Relaxed structures: Al2PSb

Films of Al2PSb with (11-20) faces were cut to different thicknesses. Each has the bulk's composition, and bare surfaces. Indices refer to the conventional cell of the ordered crystal (R3m). The in-plane lattice was held at the bulk's, and all atoms relaxed.

The (11-20) surface of Al2PSb (R3m), 4.1 Å film, relaxed in r2SCAN (VASP):
8
Lattice="7.1627 0.0001 0 -2.3622 6.7214 0 0 0 15.0709" pbc="T T F"
Sb 3.783 2.383 6.052
P -0.971 5.745 6.564
Al 3.322 0.086 7.298
Al 5.848 3.548 7.263
Al 7.029 0.187 7.808
Al 2.141 3.447 7.773
P 0.21 2.384 8.506
Sb 2.602 5.744 9.019

The (11-20) surface of Al2PSb (R3m), 8.3 Å film, relaxed in r2SCAN (VASP):
16
Lattice="7.1627 0.0001 0 -2.3622 6.7214 0 0 0 19.2126" pbc="T T F"
Sb 3.586 2.573 5.984
P -1.156 5.843 6.615
Al 3.259 0.15 6.961
Al 5.806 3.557 7.122
Al 2.387 3.179 8.315
P 0.123 2.441 8.594
Al -2.103 6.709 8.587
Sb 2.538 5.794 8.679
Sb 3.719 2.433 10.533
Al -0.922 3.348 10.626
P -1.058 5.802 10.618
Al 1.206 6.54 10.897
Al 6.987 0.197 12.09
Al 2.078 3.51 12.252
P 0.025 2.482 12.598
Sb 2.405 5.934 13.229

The (11-20) surface of Al2PSb (R3m), 12.4 Å film, relaxed in r2SCAN (VASP):
24
Lattice="7.1627 0.0001 0 -2.3622 6.7214 0 0 0 23.3544" pbc="T T F"
Sb 3.553 2.611 5.982
P -1.203 5.86 6.695
Al 3.216 0.182 6.926
Al 5.758 3.57 7.184
Al 2.347 3.211 8.313
Sb 2.518 5.816 8.587
Al 0.217 0.004 8.677
P 0.095 2.457 8.671
Sb 3.669 2.495 10.51
Al -0.954 3.371 10.677
P -1.103 5.83 10.7
Al 1.146 6.604 10.708
Al 2.327 3.243 12.646
Al 0.227 0.011 12.677
P 0.078 2.47 12.655
Sb 2.487 5.856 12.844
Al -0.964 3.364 14.677
P -1.086 5.818 14.684
Sb 3.699 2.455 14.768
Al 1.166 6.572 15.041
Al 6.94 0.209 16.17
Al 2.034 3.543 16.428
P -0.022 2.499 16.659
Sb 2.372 5.971 17.372

The (11-20) surface of Al2PSb (R3m), 16.6 Å film, relaxed in r2SCAN (VASP):
32
Lattice="7.1627 0.0001 0 -2.3622 6.7214 0 0 0 27.4962" pbc="T T F"
Sb 3.535 2.627 5.994
P -1.228 5.868 6.745
Al 3.19 0.197 6.927
Al 5.733 3.575 7.231
Al 2.325 3.222 8.324
Sb 2.501 5.826 8.563
Al 0.197 0.012 8.73
P 0.077 2.468 8.729
Sb 3.65 2.506 10.514
Al -0.975 3.383 10.74
Al 1.118 6.616 10.668
P -1.124 5.843 10.762
Al 2.311 3.27 12.639
P 0.072 2.477 12.731
Al 0.207 0.018 12.757
Sb 2.489 5.865 12.76
Sb 3.67 2.504 14.736
Al -0.974 3.379 14.739
P -1.109 5.838 14.766
Al 1.129 6.63 14.858
P 0.057 2.482 16.735
Al 0.206 0.022 16.756
Al 2.299 3.255 16.828
Sb 2.469 5.866 16.982
Al -0.984 3.373 18.766
P -1.104 5.829 18.768
Sb 3.682 2.466 18.933
Al 1.144 6.583 19.172
Al 6.915 0.214 20.265
Al 2.009 3.558 20.569
P -0.047 2.507 20.752
Sb 2.354 5.987 21.503
